Relaxed structures: Hf3ZrSe6Te2

In Hf3ZrSe6Te2, every Hf atom was replaced by Ti, V or Sn. Each began in the structure of Hf3ZrSe6Te2, and the atoms and the lattice relaxed within its symmetry.

Hf3ZrSe6Te2 (Pm), relaxed in r2SCAN+rVV10 (VASP):
{"group": "Pm", "cell": {"a": 6.601, "b": 3.818, "c": 12.861, "beta": 90.35}, "sites": [["Hf", "1a", 0.0046, 0, 0.0058], ["Hf", "1a", 0.0047, 0, 0.5059], ["Hf", "1b", 0.4958, 0.5, 0.0033], ["Se", "1a", 0.3291, 0, 0.3829], ["Se", "1a", 0.3321, 0, 0.8841], ["Se", "1a", 0.6686, 0, 0.1201], ["Se", "1a", 0.6718, 0, 0.6221], ["Se", "1b", 0.1635, 0.5, 0.6242], ["Se", "1b", 0.1677, 0.5, 0.1233], ["Te", "1b", 0.8322, 0.5, 0.8626], ["Te", "1b", 0.8333, 0.5, 0.3617], ["Zr", "1b", 0.4966, 0.5, 0.5039]]}

Sn3ZrSe6Te2 (Pm), relaxed in r2SCAN+rVV10 (VASP):
{"group": "Pm", "cell": {"a": 6.821, "b": 3.852, "c": 12.829, "beta": 90.66}, "sites": [["Se", "1a", 0.3234, 0, 0.8813], ["Se", "1a", 0.3458, 0, 0.3823], ["Se", "1a", 0.6656, 0, 0.1243], ["Se", "1a", 0.6723, 0, 0.6213], ["Se", "1b", 0.1644, 0.5, 0.6243], ["Se", "1b", 0.1743, 0.5, 0.1277], ["Sn", "1a", 0.0037, 0, 0.0074], ["Sn", "1a", 0.0116, 0, 0.4954], ["Sn", "1b", 0.4954, 0.5, 0.0008], ["Te", "1b", 0.8206, 0.5, 0.36], ["Te", "1b", 0.8317, 0.5, 0.8638], ["Zr", "1b", 0.4911, 0.5, 0.5115]]}

V3ZrSe6Te2 (Pm), held on the lattice of Hf3ZrSe6Te2, spin-polarized, relaxed in PBE+D3(BJ) (VASP):
{"group": "Pm", "cell": {"a": 6.501, "b": 3.756, "c": 12.561, "beta": 90.32}, "sites": [["Se", "1a", 0.3046, 0, 0.3863], ["Se", "1a", 0.3466, 0, 0.8757], ["Se", "1a", 0.6666, 0, 0.6302], ["Se", "1a", 0.6943, 0, 0.0855], ["Se", "1b", 0.1242, 0.5, 0.6282], ["Se", "1b", 0.1877, 0.5, 0.1216], ["Te", "1b", 0.8246, 0.5, 0.3689], ["Te", "1b", 0.8493, 0.5, 0.8789], ["V", "1a", 0.0641, 0, 0.0025], ["V", "1a", 0.9889, 0, 0.5107], ["V", "1b", 0.4795, 0.5, 0.9975], ["Zr", "1b", 0.4696, 0.5, 0.5139]]}
